Relaxed structures: Cs2IrCl4Br2

In Cs2IrCl4Br2, one Ir atom in 4 was replaced by Al, Sb or Bi. All runs used one cell of 36 atoms, in which the atoms and the lattice relaxed.

Al substituting for Ir in Cs2IrCl4Br2 (I4/mmm), 1 in 4, spin-polarized, relaxed in r2SCAN:
{"group": "I4/mmm", "cell": {"a": 10.718, "c": 19.807}, "sites": [["Al", "2a", 0, 0, 0], ["Br", "4e", 0, 0, 0.1294], ["Br", "4e", 0, 0, 0.3758], ["Br", "8g", 0, 0.5, 0.1257], ["Cl", "8i", 0, 0.2177, 0], ["Cl", "8j", 0, 0.2186, 0.5], ["Cl", "16n", 0, 0.2818, 0.2507], ["Cs", "16m", 0.2432, 0.2432, 0.1228], ["Ir", "2b", 0, 0, 0.5], ["Ir", "4d", 0, 0.5, 0.25]]}

Al substituting for Ir in Cs2IrCl4Br2 (I4/mmm), 1 in 4, spin-polarized, relaxed in PBEsol:
{"group": "I4/mmm", "cell": {"a": 10.478, "c": 19.801}, "sites": [["Al", "2a", 0, 0, 0], ["Br", "4e", 0, 0, 0.1285], ["Br", "4e", 0, 0, 0.3759], ["Br", "8g", 0, 0.5, 0.1259], ["Cl", "8i", 0, 0.2219, 0], ["Cl", "8j", 0, 0.2213, 0.5], ["Cl", "16n", 0, 0.2789, 0.2503], ["Cs", "16m", 0.2435, 0.2435, 0.1221], ["Ir", "2b", 0, 0, 0.5], ["Ir", "4d", 0, 0.5, 0.25]]}

Sb substituting for Ir in Cs2IrCl4Br2 (I4/mmm), 1 in 4, spin-polarized, relaxed in r2SCAN:
{"group": "I4/mmm", "cell": {"a": 10.708, "c": 20.152}, "sites": [["Br", "4e", 0, 0, 0.1269], ["Br", "4e", 0, 0, 0.3767], ["Br", "8g", 0, 0.5, 0.1267], ["Cl", "8i", 0, 0.2259, 0], ["Cl", "8j", 0, 0.2197, 0.5], ["Cl", "16n", 0, 0.2801, 0.249], ["Cs", "16m", 0.2417, 0.2417, 0.3707], ["Ir", "2b", 0, 0, 0.5], ["Ir", "4d", 0, 0.5, 0.25], ["Sb", "2a", 0, 0, 0]]}

Sb substituting for Ir in Cs2IrCl4Br2 (I4/mmm), 1 in 4, spin-polarized, relaxed in PBEsol:
{"group": "I4/mmm", "cell": {"a": 10.519, "c": 19.951}, "sites": [["Br", "4e", 0, 0, 0.1291], ["Br", "4e", 0, 0, 0.3761], ["Br", "8g", 0, 0.5, 0.1262], ["Cl", "8i", 0, 0.2317, 0], ["Cl", "8j", 0, 0.2215, 0.5], ["Cl", "16n", 0, 0.2783, 0.2495], ["Cs", "16m", 0.2427, 0.2427, 0.3712], ["Ir", "2b", 0, 0, 0.5], ["Ir", "4d", 0, 0.5, 0.25], ["Sb", "2a", 0, 0, 0]]}

Bi substituting for Ir in Cs2IrCl4Br2 (I4/mmm), 1 in 4, spin-polarized, relaxed in r2SCAN:
{"group": "I4/mmm", "cell": {"a": 10.717, "c": 20.372}, "sites": [["Bi", "2a", 0, 0, 0], ["Br", "4e", 0, 0, 0.1386], ["Br", "4e", 0, 0, 0.3769], ["Br", "8g", 0, 0.5, 0.1292], ["Cl", "8i", 0, 0.2508, 0], ["Cl", "8j", 0, 0.2167, 0.5], ["Cl", "16n", 0, 0.2815, 0.2508], ["Cs", "16m", 0.2486, 0.2486, 0.1258], ["Ir", "2b", 0, 0, 0.5], ["Ir", "4d", 0, 0.5, 0.25]]}

Bi substituting for Ir in Cs2IrCl4Br2 (I4/mmm), 1 in 4, spin-polarized, relaxed in PBEsol:
{"group": "I4/mmm", "cell": {"a": 10.543, "c": 20.043}, "sites": [["Bi", "2a", 0, 0, 0], ["Br", "4e", 0, 0, 0.14], ["Br", "4e", 0, 0, 0.3769], ["Br", "8g", 0, 0.5, 0.1276], ["Cl", "8i", 0, 0.253, 0], ["Cl", "8j", 0, 0.2199, 0.5], ["Cl", "16n", 0, 0.2798, 0.2506], ["Cs", "16m", 0.2484, 0.2484, 0.1244], ["Ir", "2b", 0, 0, 0.5], ["Ir", "4d", 0, 0.5, 0.25]]}
